YReNi4 (F-43m)

This crystal was built from YMnNi4 (F-43m) by replacing Mn by Re.

How was it computed?
We optimised the atoms and lattice with plane-wave r2SCAN in VASP, keeping the symmetry. We then ran the hybrid HSE06 (VASP) on the result. For comparison we relaxed it with PBEsol (VASP) and the machine-learned potential PET-OMat-S.

Computing times, on virtual CPUs of a shared AMD EPYC server
Method | k-points | One run
r2SCAN (VASP) | 10×10×10 | not given
r2SCAN (GPAW) | 10×10×10 | 5.1 min on 8 CPUs
PBEsol (VASP) | 10×10×10 | not given
r2SCAN+rVV10 (VASP) | 10×10×10 | not given
rMS-RPBEl (VASP) | 10×10×10 | not given
HSE06 (VASP) | 8×8×8 | not given
PET-OMat-S | n/a | under 1 s on 1 CPU
PBEsol+DMFT (w2dynamics) | 16×16×16 | not given
One run is the wall time to compute the 6-atom cell from scratch, at fixed geometry with those k-points, plus any analysis of its bands, orbitals and charges, which differs between methods. HSE06 (VASP) takes its exact exchange from every second k-point along each axis. DMFT's k-points and times are for primitive cells, which can have fewer atoms, and one run covers its bands and all the iterations of its loop.

r2SCAN tends to overstate a metal's moments. HSE06 tends to make a metal's bands too wide and its moments too large, so a GGA is often nearer to measurement. The density of states is a broadened average over interpolated bands, and can be 20% or more from the value at the Fermi level itself. The spins were started parallel, and another order may lie lower.

Where are the atoms?
The crystal is cubic, F-43m (No. 216), with a = 6.872 Å. Its sites are Re 4c (1/4, 1/4, 1/4); Ni 16e (0.124, 0.124, 0.624); Y 4a (0, 0, 0).

What is known of its stability?
At 0 K, PET-OMat-S finds no imaginary vibration in a supercell of 48 atoms.

What does the calculation predict?
Formation energy (eV/atom): r2SCAN gives −0.006, PBEsol gives 0.008, PET-OMat-S gives −0.008
Spin moment per atom (μB): r2SCAN gives 0.67, HSE06 gives 0.75, PBEsol gives 0.54
Volume per atom (Å³): r2SCAN gives 13.52, PBEsol gives 13.18, PET-OMat-S gives 13.69
Bulk modulus (GPa): PET-OMat-S gives 155
Density of states at E_F (states/eV per atom): r2SCAN gives 0.77, HSE06 gives 0.52, PBEsol gives 1.25

It has no band gap in r2SCAN, and the states at the Fermi level are mainly Ni d. It has none in HSE06 either. Dynamical mean-field theory (PBEsol+DMFT in w2dynamics; U = 8.5 eV and J = 0.93 eV on Ni d) describes the paramagnet at 600 K. Such results depend on U and J. The paramagnet is a Fermi liquid. It has a mass enhancement of 1.4 and no large unscreened d moment.